Relaxed structures: Ca3FeN3

One point defect at a time was put into Ca3FeN3: N vacancy; Fe vacancy; Ca interstitial. The perfect cell has 28 atoms. Its lattice was held, and the atoms relaxed.

Ca3FeN3 (P63/m), spin-polarized, relaxed in r2SCAN:
{"group": "P6_3/m", "cell": {"a": 7.167, "c": 4.962}, "sites": [["Ca", "6h", 0.0843, 0.3597, 0.25], ["Fe", "2d", "1/3", "2/3", 0.75], ["N", "6h", 0.1045, 0.4077, 0.75]]}

Ca3FeN3 (P63/m), spin-polarized, relaxed in PBEsol:
{"group": "P6_3/m", "cell": {"a": 7.097, "c": 4.924}, "sites": [["Ca", "6h", 0.0861, 0.7256, 0.75], ["Fe", "2c", "1/3", "2/3", 0.25], ["N", "6h", 0.1041, 0.6952, 0.25]]}

Ca3FeN3 (P63/m), spin-polarized, relaxed in r2SCAN+rVV10:
{"group": "P6_3/m", "cell": {"a": 7.14, "c": 4.949}, "sites": [["Ca", "6h", 0.0849, 0.7253, 0.25], ["Fe", "2d", "1/3", "2/3", 0.75], ["N", "6h", 0.1037, 0.6964, 0.75]]}

A neutral N vacancy in Ca3FeN3 (P63/m), 28-atom cell, spin-polarized, relaxed in PBEsol:
27
Lattice="7.0966 0 0 -3.5483 6.1458 0 0 0 9.8484" pbc="T T T"
N 4.549 0.635 1.249
N 1.804 1.846 1.246
Fe 3.535 2.043 1.235
Ca -0.683 2.236 1.231
N 4.247 3.633 1.227
Ca 1.955 4.465 1.242
Ca -1.292 5.596 1.184
Ca 4.975 0.538 3.693
Ca 1.582 1.81 3.693
N -0.754 2.52 3.693
Ca 4.232 3.862 3.693
Fe 0.069 4.058 3.693
N 1.801 4.336 3.693
N 4.549 0.635 6.137
N 1.804 1.846 6.14
Ca 1.955 4.465 6.144
Fe 3.535 2.043 6.151
Ca -0.683 2.236 6.155
N 4.247 3.633 6.159
Ca -1.292 5.596 6.202
Ca 4.841 0.527 8.617
Ca 1.572 1.687 8.617
N -0.725 2.509 8.617
Ca 4.197 3.916 8.617
Fe -0.012 4.092 8.617
N 1.713 4.264 8.617
N -1.029 5.505 8.617

A neutral N vacancy in Ca3FeN3 (P63/m), 28-atom cell, spin-polarized, relaxed in r2SCAN+rVV10:
27
Lattice="7.14 0 0 -3.57 6.1834 0 0 0 9.8981" pbc="T T T"
Ca -1.307 5.657 1.147
Ca -0.708 2.238 1.228
Ca 1.987 4.481 1.241
N 4.595 0.603 1.269
N 1.777 1.837 1.269
Fe 3.555 2.053 1.26
N 4.291 3.691 1.251
Ca 5.03 0.548 3.712
Ca 1.575 1.83 3.712
N -0.756 2.533 3.712
Ca 4.252 3.88 3.712
Fe 0.074 4.108 3.712
N 1.845 4.39 3.712
N 4.595 0.603 6.154
N 1.777 1.837 6.154
Fe 3.555 2.053 6.164
Ca -0.708 2.238 6.195
N 4.291 3.691 6.173
Ca 1.987 4.481 6.182
Ca -1.307 5.657 6.277
Ca 4.869 0.514 8.661
Ca 1.568 1.72 8.661
N -0.728 2.501 8.661
Ca 4.233 3.932 8.661
Fe -0.016 4.117 8.661
N 1.739 4.285 8.661
N -1.06 5.548 8.661

A neutral Fe vacancy in Ca3FeN3 (P63/m), 28-atom cell, spin-polarized, relaxed in r2SCAN:
{"group": "P-6", "cell": {"a": 7.167, "c": 9.924}, "sites": [["Ca", "3j", 0.0423, 0.6556, 0], ["Ca", "3k", 0.0283, 0.6101, 0.5], ["Ca", "6l", 0.316, 0.0607, 0.2369], ["Fe", "1b", 0, 0, 0.5], ["Fe", "2h", "1/3", "2/3", 0.2606], ["N", "3j", 0.3214, 0.0457, 0], ["N", "3k", 0.2579, 0.0351, 0.5], ["N", "6l", 0.0851, 0.647, 0.2547]]}

A neutral Fe vacancy in Ca3FeN3 (P63/m), 28-atom cell, spin-polarized, relaxed in PBEsol:
{"group": "P-6", "cell": {"a": 7.097, "c": 9.848}, "sites": [["Ca", "3j", 0.0424, 0.656, 0], ["Ca", "3k", 0.0301, 0.6092, 0.5], ["Ca", "6l", 0.3155, 0.0611, 0.2358], ["Fe", "1b", 0, 0, 0.5], ["Fe", "2h", "1/3", "2/3", 0.2623], ["N", "3j", 0.3215, 0.0434, 0], ["N", "3k", 0.2583, 0.0359, 0.5], ["N", "6l", 0.0834, 0.6465, 0.2548]]}

A neutral Fe vacancy in Ca3FeN3 (P63/m), 28-atom cell, spin-polarized, relaxed in r2SCAN+rVV10:
{"group": "P-6", "cell": {"a": 7.14, "c": 9.898}, "sites": [["Ca", "3j", 0.0429, 0.6557, 0], ["Ca", "3k", 0.0278, 0.6089, 0.5], ["Ca", "6l", 0.3162, 0.062, 0.2375], ["Fe", "1b", 0, 0, 0.5], ["Fe", "2h", "1/3", "2/3", 0.2604], ["N", "3j", 0.3212, 0.0457, 0], ["N", "3k", 0.2584, 0.0346, 0.5], ["N", "6l", 0.0845, 0.6472, 0.2547]]}

A neutral Ca interstitial in Ca3FeN3 (P63/m), 28-atom cell, spin-polarized, relaxed in r2SCAN:
{"group": "P3", "cell": {"a": 7.167, "c": 9.924}, "sites": [["Ca", "1a", 0, 0, 0.2498], ["Ca", "3d", 0.0812, 0.398, 0.1179], ["Ca", "3d", 0.082, 0.3517, 0.6226], ["Ca", "3d", 0.3517, 0.2697, 0.8775], ["Ca", "3d", 0.3979, 0.3167, 0.3821], ["Fe", "1b", "1/3", "2/3", 0.3729], ["Fe", "1b", "1/3", "2/3", 0.8679], ["Fe", "1c", "2/3", "1/3", 0.1271], ["Fe", "1c", "2/3", "1/3", 0.6321], ["N", "3d", 0.0983, 0.3744, 0.3704], ["N", "3d", 0.1026, 0.4107, 0.8714], ["N", "3d", 0.3744, 0.276, 0.1296], ["N", "3d", 0.4107, 0.3081, 0.6286]]}

A neutral Ca interstitial in Ca3FeN3 (P63/m), 28-atom cell, spin-polarized, relaxed in r2SCAN+rVV10:
{"group": "P3", "cell": {"a": 7.14, "c": 9.898}, "sites": [["Ca", "1a", 0, 0, 0.2499], ["Ca", "3d", 0.0821, 0.3979, 0.1179], ["Ca", "3d", 0.0826, 0.3516, 0.6225], ["Ca", "3d", 0.3516, 0.269, 0.8775], ["Ca", "3d", 0.3979, 0.3157, 0.3821], ["Fe", "1b", "1/3", "2/3", 0.373], ["Fe", "1b", "1/3", "2/3", 0.8678], ["Fe", "1c", "2/3", "1/3", 0.127], ["Fe", "1c", "2/3", "1/3", 0.6321], ["N", "3d", 0.0975, 0.3738, 0.3704], ["N", "3d", 0.1018, 0.4103, 0.8714], ["N", "3d", 0.3738, 0.2763, 0.1296], ["N", "3d", 0.4103, 0.3085, 0.6286]]}
